Relaxed structures: Sr4Ru2CoNiSi4

The Co and Ru atoms of Sr4Ru2CoNiSi4 were arranged in different patterns on the sites that they share. All patterns used one cell of 24 atoms with 6 of these sites, and the atoms and the lattice relaxed.

Sr4Ru2CoNiSi4 (Fmm2), relaxed in r2SCAN:
{"group": "Fmm2", "cell": {"a": 8.071, "b": 8.074, "c": 17.787}, "sites": [["Co", "4a", 0, 0, 0.5], ["Ni", "4a", 0, 0, 0], ["Ru", "8b", 0.25, 0.25, 0], ["Si", "8c", 0, 0.2442, 0.4354], ["Si", "8d", 0.2442, 0, 0.5646], ["Sr", "8c", 0, 0.249, 0.1498], ["Sr", "8d", 0.249, 0, 0.8502]]}

Sr4Ru2CoNiSi4 (Fmm2), relaxed in PBEsol:
{"group": "Fmm2", "cell": {"a": 8.031, "b": 8.036, "c": 17.005}, "sites": [["Co", "4a", 0, 0, 0.4999], ["Ni", "4a", 0, 0, 0], ["Ru", "8b", 0.25, 0.25, 0], ["Si", "8c", 0, 0.2445, 0.4314], ["Si", "8d", 0.2445, 0, 0.5685], ["Sr", "8c", 0, 0.2489, 0.153], ["Sr", "8d", 0.2489, 0, 0.8471]]}

Sr4Ru2CoNiSi4 (Fmm2), relaxed in r2SCAN+rVV10:
{"group": "Fmm2", "cell": {"a": 8.05, "b": 8.053, "c": 17.529}, "sites": [["Co", "4a", 0, 0, 0.5], ["Ni", "4a", 0, 0, 0], ["Ru", "8b", 0.25, 0.25, 0], ["Si", "8c", 0, 0.2443, 0.4341], ["Si", "8d", 0.2443, 0, 0.5658], ["Sr", "8c", 0, 0.2489, 0.1512], ["Sr", "8d", 0.2489, 0, 0.8488]]}

Sr4Ru2CoNiSi4 (Aem2), relaxed in PBEsol:
{"group": "Aem2", "cell": {"a": 8.091, "b": 8.076, "c": 16.809}, "sites": [["Co", "4a", 0, 0, 0.2515], ["Ni", "4c", 0.2509, 0.25, 0.75], ["Ru", "4b", 0.5, 0, 0.2482], ["Ru", "4c", 0.2432, 0.25, 0.2502], ["Si", "4c", 0.006, 0.25, 0.817], ["Si", "4c", 0.4986, 0.25, 0.3192], ["Si", "8d", 0.2422, 0.002, 0.6822], ["Sr", "4c", 0.0002, 0.25, 0.0973], ["Sr", "4c", 0.499, 0.25, 0.5973], ["Sr", "8d", 0.2475, 0.0002, 0.9025]]}

Sr4Ru2CoNiSi4 (Aem2), relaxed in r2SCAN+rVV10:
{"group": "Aem2", "cell": {"a": 8.099, "b": 8.083, "c": 17.38}, "sites": [["Co", "4b", 0.5, 0, 0.2486], ["Ni", "4c", 0.2501, 0.25, 0.7501], ["Ru", "4a", 0, 0, 0.2517], ["Ru", "4c", 0.2571, 0.25, 0.2498], ["Si", "4c", 0.0019, 0.25, 0.1837], ["Si", "4c", 0.4947, 0.25, 0.6853], ["Si", "8d", 0.2577, 0.0015, 0.8152], ["Sr", "4c", 0.0013, 0.25, 0.9009], ["Sr", "4c", 0.4998, 0.25, 0.401], ["Sr", "8d", 0.2521, 0.0003, 0.5992]]}

Sr4Ru2CoNiSi4 (P1), relaxed in PBEsol:
24
Lattice="-0.0245 -8.0575 0.0021 -8.0599 -0.0245 0.0006 0.0129 4.031 -8.4517" pbc="T T T"
Ni -0.011 -4.026 -8.418
Ru -2.048 -2.038 -8.42
Ru -0.025 0.027 -8.45
Si -5.995 -4.053 -7.276
Si -2.064 -4.093 -7.315
Si -6.032 -0.003 -7.294
Si -2.051 0.05 -7.305
Sr -4.02 -2.024 -5.868
Sr -0.019 -2.022 -5.873
Sr -4.015 2.005 -5.861
Sr -0.005 2.026 -5.873
Sr -6.047 -4.035 -2.578
Sr -2.035 -4.024 -2.574
Sr -6.047 -0.033 -2.586
Sr -2.014 -0.014 -2.588
Si -4.041 -6.119 -1.176
Si -0.031 -6.055 -1.155
Si -3.975 -1.989 -1.132
Si -0.06 -1.978 -1.141
Ru -6.042 -6.081 0.002
Ni -4.041 -4.042 -0.029
Ru -6.031 -2.006 -0.031
Co -2.036 -2.006 0
Co -4.007 -0.035 0.001

Sr4Ru2CoNiSi4 (P1), relaxed in r2SCAN+rVV10:
24
Lattice="-0.0223 -8.0732 0 -8.0748 -0.0223 0.0006 0.0119 4.0366 -8.7182" pbc="T T T"
Ni -0.014 -4.04 -8.69
Ru -2.051 -2.044 -8.688
Ru -0.026 0.026 -8.716
Si -6.002 -4.062 -7.558
Si -2.07 -4.101 -7.592
Si -6.047 -0.002 -7.573
Si -2.051 0.045 -7.579
Sr -4.029 -2.029 -6.085
Sr -0.015 -2.029 -6.09
Sr -4.024 2.006 -6.077
Sr -0.006 2.028 -6.09
Sr -6.058 -4.043 -2.629
Sr -2.036 -4.031 -2.626
Sr -6.06 -0.03 -2.636
Sr -2.017 -0.013 -2.64
Si -4.046 -6.131 -1.165
Si -0.03 -6.062 -1.145
Si -3.984 -1.989 -1.125
Si -0.056 -1.986 -1.132
Ru -6.051 -6.091 0.001
Ni -4.044 -4.045 -0.028
Ru -6.04 -2.009 -0.032
Co -2.041 -2.008 -0.001
Co -4.013 -0.036 0

Sr4Ru2CoNiSi4 (C2), relaxed in r2SCAN:
{"group": "C2", "cell": {"a": 8.145, "b": 17.544, "c": 5.697, "beta": 134.36}, "sites": [["Co", "2b", 0, 0.5, 0.5], ["Ni", "2a", 0, 0, 0], ["Ru", "2a", 0, 0.5, 0], ["Ru", "2b", 0, 0, 0.5], ["Si", "4c", 0.2464, 0.5633, 0.5046], ["Si", "4c", 0.2464, 0.4367, 0.9881], ["Sr", "4c", 0.2493, 0.8511, 0.4996], ["Sr", "4c", 0.2493, 0.1488, 0.999]]}

Sr4Ru2CoNiSi4 (C2), relaxed in PBEsol:
{"group": "C2", "cell": {"a": 8.124, "b": 16.678, "c": 5.677, "beta": 134.31}, "sites": [["Co", "2b", 0, 0.5, 0.5], ["Ni", "2a", 0, 0, 0], ["Ru", "2a", 0, 0.5, 0], ["Ru", "2b", 0, 0, 0.5], ["Si", "4c", 0.2465, 0.5671, 0.5061], ["Si", "4c", 0.2466, 0.4329, 0.987], ["Sr", "4c", 0.2492, 0.848, 0.5002], ["Sr", "4c", 0.2492, 0.152, 0.9982]]}

Sr4Ru2CoNiSi4 (C2), relaxed in r2SCAN+rVV10:
{"group": "C2", "cell": {"a": 8.123, "b": 17.261, "c": 5.684, "beta": 134.38}, "sites": [["Co", "2b", 0, 0.5, 0.5], ["Ni", "2a", 0, 0, 0], ["Ru", "2a", 0, 0.5, 0], ["Ru", "2b", 0, 0, 0.5], ["Si", "4c", 0.2464, 0.5647, 0.5048], ["Si", "4c", 0.2464, 0.4353, 0.988], ["Sr", "4c", 0.2493, 0.8495, 0.4998], ["Sr", "4c", 0.2493, 0.1505, 0.9987]]}
